Computed properties of MnPtSe2S2 (Cm)

MnPtSe2S2 was built from MnPtSe4 (C2/m) by making a 1 + 1 superlattice of Se and S (100) planes ({0001} on the underlying hexagonal axes).

We optimised the atoms and lattice with plane-wave r2SCAN+rVV10 in VASP, keeping the symmetry. For comparison we relaxed it with rev-vdW-DF2 (VASP) and LDA (GPAW).

Computing times, on virtual CPUs of a shared Intel Xeon server
Method | k-points | One run
r2SCAN+rVV10 (VASP) | 7×5×7 | not given
rev-vdW-DF2 (VASP) | 7×5×7 | not given
LDA (GPAW) | 7×5×7 | 2.2 min on 4 CPUs
rMGGAC (VASP) | 7×5×7 | not given
r2SCAN+rVV10 (VASP, second run) | 7×5×7 | not given
HSE06 (VASP) | 4×3×4 | not given
HSE03 (VASP) | 4×3×4 | not given
PBEsol+DMFT (w2dynamics) | 10×6×10 | not given
One run is the wall time to compute the 6-atom cell from scratch, at fixed geometry with those k-points, plus any analysis of its bands, orbitals and charges, which differs between methods. DMFT's k-points and times are for primitive cells, which can have fewer atoms, and one run covers its bands and all the iterations of its loop.

The formation energy's elemental references include antiferromagnetic fcc Mn and the S8 molecule. Optical values are for the mean permittivity over polarisations, from direct transitions, broadened by 0.1 eV or more, and lack excitons, local fields and phonons. They have a k-mesh of their own (12×8×12), which can leave them a few per cent off. Free electrons have Gaussian fillings of 0.2 eV here, and an assumed damping of 0.1 eV. In tests on known metals, the reflectance of orange or red light was typically 5 points off, but up to 30 in coloured ones such as copper and gold. Where d or f shells are partly filled, semilocal DFT can put their empty levels several eV too low, or make an insulator a metal, and the spectrum is then far off. In tests on known crystals, the index and extinction at 193 nm were typically 0.1 off, and at times 0.6. The spins were started parallel, and another order may lie lower.

{"space_group": "Cm (No. 8)", "abc_angstrom": [12.525, 3.566, 6.131], "angles": [90, 119.04, 90], "sites": [["Mn", "2a", 0.9919, 0, 0.9918], ["S", "2a", 0.8827, 0, 0.5503], ["Se", "2a", 0.1235, 0, 0.4527], ["Se", "2a", 0.6234, 0, 0.9614], ["S", "2a", 0.3812, 0, 0.0465], ["Pt", "2a", 0.4973, 0, 0.4974]]}

Mn has 3 S at 2.37 to 2.38 and 3 Se at 2.49 to 2.50 Å; Pt has 3 S at 2.41 to 2.42 and 3 Se at 2.48 to 2.49 Å.

Property | r2SCAN+rVV10 | rev-vdW-DF2 | LDA
Formation energy (eV/atom) | −0.590 | −0.461 | −0.450
Spin moment per atom (μB) | 0.50 | 0.46 | 0.40
Volume per atom (Å³) | 19.95 | 19.03 | 17.39
Reflectance at 589 nm (%) | 43.1 | 50.6 | 52.0
Refractive index at 589 nm | 3.70 | 3.71 | 3.59
Extinction coefficient at 193 nm | 1.19 | 1.36 | 1.51

It has no band gap in r2SCAN+rVV10. Dynamical mean-field theory (PBEsol+DMFT in w2dynamics; U = 6 eV and J = 0.76 eV on Mn d; a static U of 3 eV on S p and 3 eV on Se p) describes the paramagnet at 600 K. Such results depend on U and J, and a gap is typically 0.6 eV off. The paramagnet is an insulator, whose states are 6% Mn d just below the gap and 36% just above. It has a gap of about 0.2 eV and unscreened d moments of up to 3.4 μB.